Relaxed structures: Pb3Sn2HgSe6

In Pb3Sn2HgSe6, every Se atom was replaced by S or Te. Each began in the structure of Pb3Sn2HgSe6, and the atoms and the lattice relaxed within its symmetry.

Pb3Sn2HgSe6 (C2/m), relaxed in vdW-DF2 (VASP):
{"group": "C2/m", "cell": {"a": 19.353, "b": 4.495, "c": 8.973, "beta": 103.83}, "sites": [["Hg", "2c", 0, 0, 0.5], ["Pb", "2a", 0, 0, 0], ["Pb", "4i", 0.1644, 0.5, 0.3342], ["Se", "4i", 0.0012, 0.5, 0.2524], ["Se", "4i", 0.1586, 0, 0.5831], ["Se", "4i", 0.1695, 0, 0.0811], ["Sn", "4i", 0.1652, 0.5, 0.8332]]}

Pb3Sn2HgSe6 (C2/m), relaxed in r2SCAN (our DFT code):
{"group": "C2/m", "cell": {"a": 18.541, "b": 4.332, "c": 8.657, "beta": 104.89}, "sites": [["Hg", "2c", 0, 0, 0.5], ["Pb", "2a", 0, 0, 0], ["Pb", "4i", 0.1637, 0.5, 0.3352], ["Se", "4i", 0.0025, 0.5, 0.2513], ["Se", "4i", 0.1514, 0, 0.5843], ["Se", "4i", 0.1711, 0, 0.0839], ["Sn", "4i", 0.1629, 0.5, 0.8344]]}

Pb3Sn2HgSe6 (C2/m), relaxed in HSE06 (our DFT code):
{"group": "C2/m", "cell": {"a": 18.529, "b": 4.341, "c": 8.678, "beta": 105.19}, "sites": [["Hg", "2c", 0, 0, 0.5], ["Pb", "2a", 0, 0, 0], ["Pb", "4i", 0.1625, 0.5, 0.3349], ["Se", "4i", 0.0032, 0.5, 0.2488], ["Se", "4i", 0.1484, 0, 0.5835], ["Se", "4i", 0.1716, 0, 0.0855], ["Sn", "4i", 0.1625, 0.5, 0.8354]]}

Pb3Sn2HgSe6 (C2/m), relaxed in HSE12 (our DFT code):
{"group": "C2/m", "cell": {"a": 18.521, "b": 4.34, "c": 8.679, "beta": 105.28}, "sites": [["Hg", "2c", 0, 0, 0.5], ["Pb", "2a", 0, 0, 0], ["Pb", "4i", 0.1623, 0.5, 0.3352], ["Se", "4i", 0.0035, 0.5, 0.2483], ["Se", "4i", 0.1479, 0, 0.5839], ["Se", "4i", 0.1717, 0, 0.0865], ["Sn", "4i", 0.1626, 0.5, 0.8356]]}

Pb3Sn2HgS6 (C2/m), relaxed in vdW-DF2 (VASP):
{"group": "C2/m", "cell": {"a": 18.5, "b": 4.365, "c": 8.744, "beta": 104.63}, "sites": [["Hg", "2c", 0, 0, 0.5], ["Pb", "2a", 0, 0, 0], ["Pb", "4i", 0.16, 0.5, 0.3374], ["S", "4i", 0.0038, 0.5, 0.2427], ["S", "4i", 0.148, 0, 0.5758], ["S", "4i", 0.1716, 0, 0.0802], ["Sn", "4i", 0.164, 0.5, 0.8398]]}

Pb3Sn2HgS6 (C2/m), relaxed in r2SCAN (our DFT code):
{"group": "C2/m", "cell": {"a": 17.89, "b": 4.209, "c": 8.417, "beta": 105.47}, "sites": [["Hg", "2c", 0, 0, 0.5], ["Pb", "2a", 0, 0, 0], ["Pb", "4i", 0.1616, 0.5, 0.3402], ["S", "4i", 0.0042, 0.5, 0.2455], ["S", "4i", 0.1455, 0, 0.5823], ["S", "4i", 0.1722, 0, 0.085], ["Sn", "4i", 0.1621, 0.5, 0.839]]}

Pb3Sn2HgS6 (C2/m), relaxed in HSE06 (our DFT code):
{"group": "C2/m", "cell": {"a": 17.882, "b": 4.214, "c": 8.43, "beta": 105.37}, "sites": [["Hg", "2c", 0, 0, 0.5], ["Pb", "2a", 0, 0, 0], ["Pb", "4i", 0.1601, 0.5, 0.3402], ["S", "4i", 0.0044, 0.5, 0.2434], ["S", "4i", 0.1439, 0, 0.5789], ["S", "4i", 0.172, 0, 0.083], ["Sn", "4i", 0.1623, 0.5, 0.8402]]}

Pb3Sn2HgTe6 (C2/m), relaxed in PBEsol (our DFT code):
{"group": "C2/m", "cell": {"a": 19.592, "b": 4.47, "c": 8.865, "beta": 103.23}, "sites": [["Hg", "2c", 0, 0, 0.5], ["Pb", "2a", 0, 0, 0], ["Pb", "4i", 0.1676, 0.5, 0.3337], ["Sn", "4i", 0.1654, 0.5, 0.8307], ["Te", "4i", 0.0023, 0.5, 0.7373], ["Te", "4i", 0.1656, 0, 0.5879], ["Te", "4i", 0.1684, 0, 0.0776]]}

Pb3Sn2HgTe6 (C2/m), relaxed in vdW-DF2 (VASP):
{"group": "C2/m", "cell": {"a": 20.798, "b": 4.734, "c": 9.422, "beta": 102.88}, "sites": [["Hg", "2c", 0, 0, 0.5], ["Pb", "2a", 0, 0, 0], ["Pb", "4i", 0.168, 0.5, 0.3344], ["Sn", "4i", 0.1655, 0.5, 0.8315], ["Te", "4i", 0.0028, 0.5, 0.7436], ["Te", "4i", 0.1669, 0, 0.0801], ["Te", "4i", 0.1684, 0, 0.5891]]}

Pb3Sn2HgTe6 (C2/m), relaxed in HSE06 (our DFT code):
{"group": "C2/m", "cell": {"a": 19.851, "b": 4.511, "c": 8.974, "beta": 103.18}, "sites": [["Hg", "2c", 0, 0, 0.5], ["Pb", "2a", 0, 0, 0], ["Pb", "4i", 0.1677, 0.5, 0.3337], ["Sn", "4i", 0.1658, 0.5, 0.8306], ["Te", "4i", 0.0028, 0.5, 0.7362], ["Te", "4i", 0.1667, 0, 0.5885], ["Te", "4i", 0.1678, 0, 0.0776]]}

Pb3Sn2HgTe6 (C2/m), relaxed in HSE12 (our DFT code):
{"group": "C2/m", "cell": {"a": 19.755, "b": 4.52, "c": 8.995, "beta": 103.52}, "sites": [["Hg", "2c", 0, 0, 0.5], ["Pb", "2a", 0, 0, 0], ["Pb", "4i", 0.1674, 0.5, 0.3337], ["Sn", "4i", 0.1655, 0.5, 0.8309], ["Te", "4i", 0.0015, 0.5, 0.7372], ["Te", "4i", 0.1636, 0, 0.5862], ["Te", "4i", 0.1682, 0, 0.0778]]}

Pb3Sn2HgS6 (C2/m), held on the lattice of Pb3Sn2HgSe6, relaxed in PBEsol (our DFT code):
{"group": "C2/m", "cell": {"a": 18.483, "b": 4.233, "c": 8.427, "beta": 103.48}, "sites": [["Hg", "2c", 0, 0, 0.5], ["Pb", "2a", 0, 0, 0], ["Pb", "4i", 0.1544, 0.5, 0.3151], ["S", "4i", 0, 0.5, 0.7559], ["S", "4i", 0.1381, 0, 0.5894], ["S", "4i", 0.1646, 0, 0.0922], ["Sn", "4i", 0.1533, 0.5, 0.8222]]}

Pb3Sn2HgS6 (C2/m), held on the lattice of Pb3Sn2HgSe6, relaxed in vdW-DF2 (VASP):
{"group": "C2/m", "cell": {"a": 19.369, "b": 4.492, "c": 8.96, "beta": 103.64}, "sites": [["Hg", "2c", 0, 0, 0.5], ["Pb", "2a", 0, 0, 0], ["Pb", "4i", 0.1536, 0.5, 0.3059], ["S", "4i", 0.0005, 0.5, 0.7654], ["S", "4i", 0.1363, 0, 0.5987], ["S", "4i", 0.1641, 0, 0.1075], ["Sn", "4i", 0.1482, 0.5, 0.8112]]}

Pb3Sn2HgS6 (C2/m), held on the lattice of Pb3Sn2HgSe6, relaxed in r2SCAN (our DFT code):
{"group": "C2/m", "cell": {"a": 18.541, "b": 4.331, "c": 8.655, "beta": 104.87}, "sites": [["Hg", "2c", 0, 0, 0.5], ["Pb", "2a", 0, 0, 0], ["Pb", "4i", 0.1569, 0.5, 0.314], ["S", "4i", 0.0013, 0.5, 0.2374], ["S", "4i", 0.1355, 0, 0.607], ["S", "4i", 0.1649, 0, 0.1132], ["Sn", "4i", 0.1483, 0.5, 0.8186]]}

Pb3Sn2HgS6 (C2/m), held on the lattice of Pb3Sn2HgSe6, relaxed in HSE06 (our DFT code):
{"group": "C2/m", "cell": {"a": 18.526, "b": 4.339, "c": 8.674, "beta": 105.11}, "sites": [["Hg", "2c", 0, 0, 0.5], ["Pb", "2a", 0, 0, 0], ["Pb", "4i", 0.1557, 0.5, 0.3115], ["S", "4i", 0.001, 0.5, 0.2347], ["S", "4i", 0.1345, 0, 0.6081], ["S", "4i", 0.1647, 0, 0.1137], ["Sn", "4i", 0.1479, 0.5, 0.8189]]}

Pb3Sn2HgS6 (C2/m), held on the lattice of Pb3Sn2HgSe6, relaxed in HSE12 (our DFT code):
{"group": "C2/m", "cell": {"a": 18.522, "b": 4.342, "c": 8.687, "beta": 105.36}, "sites": [["Hg", "2c", 0, 0, 0.5], ["Pb", "2a", 0, 0, 0], ["Pb", "4i", 0.1558, 0.5, 0.3136], ["S", "4i", 0.001, 0.5, 0.2342], ["S", "4i", 0.1342, 0, 0.6105], ["S", "4i", 0.1644, 0, 0.1173], ["Sn", "4i", 0.1474, 0.5, 0.8197]]}
